Relaxed structures: Ba2PbTiO6

In Ba2PbTiO6, every Ti atom was replaced by Sn or Hf. Each began in the structure of Ba2PbTiO6, and the atoms and the lattice relaxed within its symmetry.

Ba2PbTiO6 (Fm-3m), relaxed in PW91 (SIESTA):
{"group": "Fm-3m", "cell": {"a": 8.387}, "sites": [["Ba", "8c", 0.25, 0.25, 0.25], ["O", "24e", 0, 0, 0.2363], ["Pb", "4b", 0, 0, 0.5], ["Ti", "4a", 0, 0, 0]]}

Ba2PbSnO6 (Fm-3m), unstable to distortion according to a learned potential, relaxed in PBEsol (VASP):
{"group": "Fm-3m", "cell": {"a": 8.407}, "sites": [["Ba", "8c", 0.25, 0.25, 0.25], ["O", "24e", 0, 0, 0.2445], ["Pb", "4b", 0, 0, 0.5], ["Sn", "4a", 0, 0, 0]]}

Ba2PbSnO6 (Fm-3m), unstable to distortion according to a learned potential, relaxed in PW91 (SIESTA):
{"group": "Fm-3m", "cell": {"a": 8.6}, "sites": [["Ba", "8c", 0.25, 0.25, 0.25], ["O", "24e", 0, 0, 0.256], ["Pb", "4a", 0, 0, 0], ["Sn", "4b", 0, 0, 0.5]]}

Ba2PbHfO6 (Fm-3m), relaxed in PBEsol (VASP):
{"group": "Fm-3m", "cell": {"a": 8.414}, "sites": [["Ba", "8c", 0.25, 0.25, 0.25], ["Hf", "4b", 0, 0, 0.5], ["O", "24e", 0, 0, 0.256], ["Pb", "4a", 0, 0, 0]]}

Ba2PbHfO6 (Fm-3m), relaxed in PBE (GPAW):
{"group": "Fm-3m", "cell": {"a": 8.539}, "sites": [["Ba", "8c", 0.25, 0.25, 0.25], ["Hf", "4a", 0, 0, 0], ["O", "24e", 0, 0, 0.2446], ["Pb", "4b", 0, 0, 0.5]]}

Ba2PbHfO6 (Fm-3m), relaxed in PW91 (SIESTA):
{"group": "Fm-3m", "cell": {"a": 8.568}, "sites": [["Ba", "8c", 0.25, 0.25, 0.25], ["Hf", "4b", 0, 0, 0.5], ["O", "24e", 0, 0, 0.2573], ["Pb", "4a", 0, 0, 0]]}

Ba2PbHfO6 (Fm-3m), held on the lattice of Ba2PbTiO6, relaxed in PBEsol (VASP):
{"group": "Fm-3m", "cell": {"a": 8.236}, "sites": [["Ba", "8c", 0.25, 0.25, 0.25], ["Hf", "4a", 0, 0, 0], ["O", "24e", 0, 0, 0.2447], ["Pb", "4b", 0, 0, 0.5]]}

Ba2PbHfO6 (Fm-3m), held on the lattice of Ba2PbTiO6, relaxed in r2SCAN (VASP):
{"group": "Fm-3m", "cell": {"a": 8.278}, "sites": [["Ba", "8c", 0.25, 0.25, 0.25], ["Hf", "4b", 0, 0, 0.5], ["O", "24e", 0, 0, 0.2552], ["Pb", "4a", 0, 0, 0]]}

Ba2PbHfO6 (Fm-3m), held on the lattice of Ba2PbTiO6, relaxed in PW91 (SIESTA):
{"group": "Fm-3m", "cell": {"a": 8.388}, "sites": [["Ba", "8c", 0.25, 0.25, 0.25], ["Hf", "4b", 0, 0, 0.5], ["O", "24e", 0, 0, 0.2564], ["Pb", "4a", 0, 0, 0]]}
